Relaxed structures: Cs2LiSbBr6

In Cs2LiSbBr6, every Sb atom was replaced by As or Bi. Each began in the structure of Cs2LiSbBr6, and the atoms and the lattice relaxed within its symmetry.

Cs2LiSbBr6 (P4/mmm), unstable to distortion according to a learned potential, relaxed in PBEsol (VASP):
{"group": "P4/mmm", "cell": {"a": 5.502, "c": 11.354}, "sites": [["Br", "2e", 0, 0.5, 0.5], ["Br", "2f", 0, 0.5, 0], ["Br", "2h", 0.5, 0.5, 0.2601], ["Cs", "2g", 0, 0, 0.2017], ["Li", "1c", 0.5, 0.5, 0], ["Sb", "1d", 0.5, 0.5, 0.5]]}

Cs2LiAsBr6 (P4/mmm), unstable to distortion according to a learned potential, relaxed in PBEsol (VASP):
{"group": "P4/mmm", "cell": {"a": 5.3, "c": 11.195}, "sites": [["As", "1d", 0.5, 0.5, 0.5], ["Br", "2e", 0, 0.5, 0.5], ["Br", "2f", 0, 0.5, 0], ["Br", "2h", 0.5, 0.5, 0.2701], ["Cs", "2g", 0, 0, 0.2138], ["Li", "1c", 0.5, 0.5, 0]]}

Cs2LiAsBr6 (P4/mmm), held on the lattice of Cs2LiSbBr6, relaxed in PBEsol (VASP):
{"group": "P4/mmm", "cell": {"a": 5.54, "c": 11.245}, "sites": [["As", "1d", 0.5, 0.5, 0.5], ["Br", "2e", 0, 0.5, 0.5], ["Br", "2f", 0, 0.5, 0], ["Br", "2h", 0.5, 0.5, 0.2723], ["Cs", "2g", 0, 0, 0.2092], ["Li", "1c", 0.5, 0.5, 0]]}
